Relaxed structures: UAsSb

In UAsSb, every U atom was replaced by Y, La or Ce. Each began in the structure of UAsSb, and the atoms and the lattice relaxed within its symmetry.

UAsSb (P4/nmm), spin-polarized, relaxed in r2SCAN (our DFT code):
{"group": "P4/nmm", "origin": 2, "cell": {"a": 4.157, "c": 8.644}, "sites": [["As", "2c", 0.25, 0.25, 0.3596], ["Sb", "2a", 0.25, 0.75, 0], ["U", "2c", 0.25, 0.25, 0.6978]]}

YAsSb (P4/nmm), relaxed in r2SCAN (our DFT code):
{"group": "P4/nmm", "origin": 2, "cell": {"a": 4.195, "c": 8.577}, "sites": [["As", "2c", 0.25, 0.25, 0.3476], ["Sb", "2a", 0.25, 0.75, 0], ["Y", "2c", 0.25, 0.25, 0.6828]]}

LaAsSb (P4/nmm), relaxed in r2SCAN (our DFT code):
{"group": "P4/nmm", "origin": 2, "cell": {"a": 4.361, "c": 8.768}, "sites": [["As", "2c", 0.25, 0.25, 0.3418], ["La", "2c", 0.25, 0.25, 0.6868], ["Sb", "2a", 0.25, 0.75, 0]]}

CeAsSb (P4/nmm), relaxed in r2SCAN (our DFT code):
{"group": "P4/nmm", "origin": 2, "cell": {"a": 4.197, "c": 8.734}, "sites": [["As", "2c", 0.25, 0.25, 0.3596], ["Ce", "2c", 0.25, 0.25, 0.6938], ["Sb", "2a", 0.25, 0.75, 0]]}

CeAsSb (P4/nmm), held on the lattice of UAsSb, relaxed in PBEsol (VASP):
{"group": "P4/nmm", "origin": 2, "cell": {"a": 4.081, "c": 8.199}, "sites": [["As", "2c", 0.25, 0.25, 0.3496], ["Ce", "2c", 0.25, 0.25, 0.6952], ["Sb", "2a", 0.25, 0.75, 0]]}

CeAsSb (P4/nmm), held on the lattice of UAsSb, relaxed in r2SCAN (our DFT code):
{"group": "P4/nmm", "origin": 2, "cell": {"a": 4.157, "c": 8.645}, "sites": [["As", "2c", 0.25, 0.25, 0.3589], ["Ce", "2c", 0.25, 0.25, 0.6946], ["Sb", "2a", 0.25, 0.75, 0]]}
